Computed properties of V10Sn3Si3 (P-62m)

This crystal was built from V10Ge3Si3 (P-62m) by replacing Ge by Sn.

Method
VASP relaxed the cell in r2SCAN, with PBE PAW potentials (Si, V_sv, Sn_d), a 500 eV cutoff, Gaussian smearing of 0.1 eV. A copy was also relaxed with PBEsol (VASP) and the machine-learned potential SevenNet-0.

Computing times, on virtual CPUs of a shared server
Method | k-points | One run
r2SCAN (VASP) | 5×5×6 | not given
r2SCAN (GPAW) | 5×5×6 | 23 min on 8 CPUs
PBEsol (VASP) | 5×5×6 | not given
SevenNet-0 | n/a | under 1 s on 1 CPU
One run is the wall time to compute the 16-atom cell from scratch, at fixed geometry with those k-points, plus any analysis of its bands, orbitals and charges, which differs between methods.

The density of states is a broadened average over interpolated bands, and can be 20% or more from the value at the Fermi level itself.

Structure
Hexagonal, P-62m (No. 189), with a = 7.414 Å, c = 5.026 Å
Si 3f (0, 0.3781, 0)
V 4h (1/3, 2/3, 0.223), 3g (0, 0.2025, 1/2), 3f (0, 0.7376, 0)
Sn 3g (0, 0.5849, 1/2)

Stability
At 0 K, SevenNet-0 finds no imaginary vibration in a supercell of 32 atoms.

Properties
Formation energy (eV/atom): r2SCAN gives −0.154, PBEsol gives −0.190, SevenNet-0 gives −0.171
Volume per atom (Å³): r2SCAN gives 14.95, PBEsol gives 14.68, SevenNet-0 gives 15.19
Bulk modulus (GPa): SevenNet-0 gives 145
Density of states within 0.4 eV of E_F (states/eV per atom): r2SCAN gives 0.74, PBEsol gives 0.85

It has no band gap in r2SCAN, and the states at the Fermi level are mainly V d.